Relaxed structures: Mn2AgAl3

One point defect at a time was put into Mn2AgAl3: Al vacancy (next to 4 Al and 8 Mn); Ag-on-Al antisite (next to 4 Ag, 4 Al and 4 Mn); Al-on-Mn antisite. The perfect cell has 24 atoms. Its lattice was held, and the atoms relaxed.

A neutral Al vacancy (next to 4 Al and 8 Mn) in Mn2AgAl3 (P4/mmm), 24-atom cell, spin-polarized, relaxed in r2SCAN:
{"group": "I4/mmm", "cell": {"a": 5.534, "c": 22.496}, "sites": [["Ag", "8f", 0.25, 0.25, 0.25], ["Al", "2a", 0, 0, 0], ["Al", "4c", 0, 0.5, 0], ["Al", "4e", 0, 0, 0.1549], ["Al", "4e", 0, 0, 0.3447], ["Al", "8g", 0, 0.5, 0.1555], ["Mn", "16m", 0.248, 0.248, 0.4226]]}

A neutral Al vacancy (next to 4 Al and 8 Mn) in Mn2AgAl3 (P4/mmm), 24-atom cell, spin-polarized, relaxed in PBEsol:
{"group": "I4/mmm", "cell": {"a": 5.535, "c": 21.52}, "sites": [["Ag", "8f", 0.25, 0.25, 0.25], ["Al", "2a", 0, 0, 0], ["Al", "4c", 0, 0.5, 0], ["Al", "4e", 0, 0, 0.1481], ["Al", "4e", 0, 0, 0.3466], ["Al", "8g", 0, 0.5, 0.1514], ["Mn", "16m", 0.2435, 0.2435, 0.4254]]}

A neutral Ag-on-Al antisite (next to 4 Ag, 4 Al and 4 Mn) in Mn2AgAl3 (P4/mmm), 24-atom cell, spin-polarized, relaxed in r2SCAN:
{"group": "I4mm", "cell": {"a": 5.534, "c": 22.496}, "sites": [["Ag", "2a", 0, 0, 0.3386], ["Ag", "8c", 0.248, 0.248, 0.7477], ["Al", "2a", 0, 0, 0.0011], ["Al", "2a", 0, 0, 0.1575], ["Al", "2a", 0, 0, 0.5005], ["Al", "2a", 0, 0, 0.6565], ["Al", "2a", 0, 0, 0.8434], ["Al", "4b", 0, 0.5, 0.001], ["Al", "4b", 0, 0.5, 0.1566], ["Al", "4b", 0, 0.5, 0.3433], ["Mn", "8c", 0.2467, 0.2467, 0.9224], ["Mn", "8c", 0.2496, 0.2496, 0.08]]}

A neutral Ag-on-Al antisite (next to 4 Ag, 4 Al and 4 Mn) in Mn2AgAl3 (P4/mmm), 24-atom cell, spin-polarized, relaxed in PBEsol:
{"group": "I4mm", "cell": {"a": 5.535, "c": 21.52}, "sites": [["Ag", "2a", 0, 0, 0.3408], ["Ag", "8c", 0.2479, 0.2479, 0.7476], ["Al", "2a", 0, 0, 0.0016], ["Al", "2a", 0, 0, 0.1532], ["Al", "2a", 0, 0, 0.5002], ["Al", "2a", 0, 0, 0.653], ["Al", "2a", 0, 0, 0.8476], ["Al", "4b", 0, 0.5, 0.0011], ["Al", "4b", 0, 0.5, 0.1528], ["Al", "4b", 0, 0.5, 0.3473], ["Mn", "8c", 0.2469, 0.2469, 0.925], ["Mn", "8c", 0.2497, 0.2497, 0.5777]]}

A neutral Al-on-Mn antisite in Mn2AgAl3 (P4/mmm), 24-atom cell, spin-polarized, relaxed in r2SCAN:
{"group": "I4mm", "cell": {"a": 5.534, "c": 22.496}, "sites": [["Ag", "2a", 0, 0, 0.0011], ["Ag", "2a", 0, 0, 0.4978], ["Ag", "4b", 0, 0.5, 0.4987], ["Al", "2a", 0, 0, 0.1707], ["Al", "8c", 0.2463, 0.2463, 0.7524], ["Al", "8c", 0.2468, 0.2468, 0.5902], ["Al", "8c", 0.2497, 0.2497, 0.9075], ["Mn", "2a", 0, 0, 0.3317], ["Mn", "2a", 0, 0, 0.6696], ["Mn", "2a", 0, 0, 0.832], ["Mn", "4b", 0, 0.5, 0.1695], ["Mn", "4b", 0, 0.5, 0.3301]]}

A neutral Al-on-Mn antisite in Mn2AgAl3 (P4/mmm), 24-atom cell, spin-polarized, relaxed in PBEsol:
{"group": "I4mm", "cell": {"a": 5.535, "c": 21.52}, "sites": [["Ag", "2a", 0, 0, 0.0009], ["Ag", "2a", 0, 0, 0.4974], ["Ag", "4b", 0, 0.5, 0.4989], ["Al", "2a", 0, 0, 0.1732], ["Al", "8c", 0.2426, 0.2426, 0.7524], ["Al", "8c", 0.2445, 0.2445, 0.5938], ["Al", "8c", 0.2497, 0.2497, 0.4038], ["Mn", "2a", 0, 0, 0.3284], ["Mn", "2a", 0, 0, 0.6716], ["Mn", "2a", 0, 0, 0.8308], ["Mn", "4b", 0, 0.5, 0.1719], ["Mn", "4b", 0, 0.5, 0.328]]}
